Computed properties of NbMnB2 (Amm2)

The starting structure is that of CrB (Cmcm), with Cr replaced by equal parts of Nb and Mn in one ordered arrangement.

Method
We optimised the atoms and lattice with plane-wave PBE in GPAW, keeping the symmetry. For comparison we relaxed it with the machine-learned potential PET-OMat-S.

Computing times, on virtual CPUs of a shared server
Method | k-points | One run
PBE (GPAW) | 13×13×13 | 1.7 min on 8 CPUs
PET-OMat-S | n/a | under 1 s on 1 CPU
One run is the wall time to compute the 4-atom cell from scratch, at fixed geometry with those k-points, plus any analysis of its bands, orbitals and charges, which differs between methods.

The density of states is a broadened average over interpolated bands, and can be 20% or more from the value at the Fermi level itself. The formation energy's elemental references include antiferromagnetic fcc Mn. The Fermi velocity is from interpolated bands, which at times puts it 10 to 20% too low. Bulk NbMnB2 was computed with parallel spins. At its relaxed geometry under PBE, the lower of two antiparallel starts ends about 20 meV per magnetic atom higher, and no other order was tried.

Structure
The crystal is orthorhombic (Amm2). Its primitive cell in fractional coordinates:
a, b, c = 3.049, 4.427, 4.427 Å; α, β, γ = 42.19°, 90°, 90°
B 0.5 0.4475 0.4475
B 0 0.5637 0.5637
Mn 0.5 0.1384 0.1384
Nb 0 0.8504 0.8504

Properties
Property | Method and value
Formation energy (eV/atom) | PBE gives −0.554, PET-OMat-S gives −0.544
Spin moment per atom (μB) | PBE gives 0.46
Volume per atom (Å³) | PBE gives 10.04, PET-OMat-S gives 10.13
Bulk modulus (GPa) | PET-OMat-S gives 237
Density of states at E_F (states/eV per atom) | PBE gives 0.55
Mean Fermi velocity (10⁵ m/s) | PBE gives 2.9

It has no band gap in PBE, and the states at the Fermi level are mainly Mn d and Nb d.

Stability
At 0 K, PET-OMat-S finds no imaginary vibration in a supercell of 64 atoms.